Ga5Al3N3Sb5 (P3m1)

This crystal was built from Ga5Al3P3As5 (P3m1; itself made from GaAs by substitution) by replacing P by N, then replacing As by Sb.

How was it computed?
The geometry is from LDA (VASP, 520 eV cutoff) under symmetry constraints. Values from the machine-learned potential SevenNet-0 follow a separate relaxation.

Computing times, on virtual CPUs of a shared server
Method | k-points | One run
LDA (VASP) | 10×10×1 | 3.8 min on 2 CPUs
HSE06 (VASP) | 5×5×1 | 7.8 min on 16 CPUs
SevenNet-0 | n/a | under 1 s on 1 CPU
One run is the wall time to compute the 16-atom cell from scratch, at fixed geometry with those k-points, plus any analysis of its bands, orbitals and charges, which differs between methods.

A machine-learned potential finds that this structure, once disturbed, distorts and gains at least 171 meV per atom. The density of states is a broadened average over interpolated bands, and can be 20% or more from the value at the Fermi level itself.

Where are the atoms?
The crystal is trigonal (P3m1). Its primitive cell in extended XYZ format, in Å:
16
Lattice="3.8893 0 0 -1.9447 3.3683 0 0 0 25.5724" pbc="T T T"
Al 0 2.246 6.396
Al 1.945 1.123 16.134
Al 0 2.246 0.316
N 0 2.246 2.161
N 0 2.246 15.874
N 1.945 1.123 17.948
Ga 1.945 1.123 2.544
Ga 0 2.246 13.933
Ga 1.945 1.123 10.164
Ga 0 2.246 18.178
Ga 1.945 1.123 22.022
Sb 1.945 1.123 5.208
Sb 0 2.246 9.041
Sb 1.945 1.123 12.763
Sb 0 2.246 20.862
Sb 1.945 1.123 24.592

What does the calculation predict?
Property | LDA | SevenNet-0
Formation energy (eV/atom) | 0.008 | −0.001
Volume per atom (Å³) | 20.94 | 21.93
Density of states within 0.4 eV of E_F (states/eV per atom) | 0.22 | n/a

It has no band gap in LDA.

What is known of its stability?
At 0 K, SevenNet-0 finds a vibration that is very soft or unstable.